Crystal record: NbIr3Al2 (P4/mmm)

This crystal was derived from MoIr3Al2 (P4/mmm) by replacing Mo by Nb.

Method
Structure relaxed by r2SCAN in the program VASP. Also run on that structure: the hybrid HSE06 (VASP). Relaxed separately: PBEsol (GPAW) and the machine-learned potential PET-MAD-S 1.6.

Computing times, on virtual CPUs of a shared Intel Xeon server
Method | k-points | One run
r2SCAN (VASP) | 12×12×4 | not given
PBEsol (GPAW) | 12×12×4 | 98 s on 2 CPUs
HSE06 (VASP) | 10×10×4 | not given
PET-MAD-S 1.6 | n/a | under 1 s on 1 CPU
PBEsol+DMFT (w2dynamics) | 16×16×6 | not given
One run is the wall time to compute the 6-atom cell from scratch, at fixed geometry with those k-points, plus any analysis of its bands, orbitals and charges, which differs between methods. HSE06 (VASP) takes its exact exchange from every second k-point along each axis. DMFT's k-points and times are for primitive cells, which can have fewer atoms, and one run covers its bands and all the iterations of its loop.

HSE06 tends to make a metal's bands too wide and its moments too large, so a GGA is often nearer to measurement. The density of states is a broadened average over interpolated bands, and can be 20% or more from the value at the Fermi level itself.

Structure
The crystal is tetragonal (P4/mmm). Its primitive cell in extended XYZ format, in Å:
6
Lattice="2.9188 0 0 0 2.9188 0 0 0 10.0246" pbc="T T T"
Al 0 0 3.452
Al 0 0 6.572
Nb 0 0 0
Ir 1.459 1.459 5.012
Ir 1.459 1.459 1.921
Ir 1.459 1.459 8.104

Properties
Property | Method and value
Formation energy (eV/atom) | r2SCAN gives −0.969, PBEsol gives −0.831, PET-MAD-S 1.6 gives −0.917
Volume per atom (Å³) | r2SCAN gives 14.23, PBEsol gives 14.11, PET-MAD-S 1.6 gives 14.34
Bulk modulus (GPa) | r2SCAN gives 264, PBEsol gives 261, PET-MAD-S 1.6 gives 222
Density of states at E_F (states/eV per atom) | r2SCAN gives 0.27, HSE06 gives 0.19, PBEsol gives 0.28
Shear modulus (GPa) | r2SCAN gives 145, PBEsol gives 142, PET-MAD-S 1.6 gives 123
Debye temperature from elasticity (K) | r2SCAN gives 439, PBEsol gives 433, PET-MAD-S 1.6 gives 405
Highest phonon at Γ (cm⁻¹) | PBEsol gives 406, PET-MAD-S 1.6 gives 406

It has no band gap in r2SCAN, and the states at the Fermi level are mainly Ir d and Nb d. It has none in HSE06 either. Dynamical mean-field theory (PBEsol+DMFT in w2dynamics; U = 3 eV and J = 0.48 eV on Nb d) describes the paramagnet at 600 K. Such results depend on U and J. The paramagnet is a Fermi liquid. It has a mass enhancement of 1.1 and no large unscreened d moment.

Stability
At 0 K, PBEsol finds no imaginary vibration at the zone centre.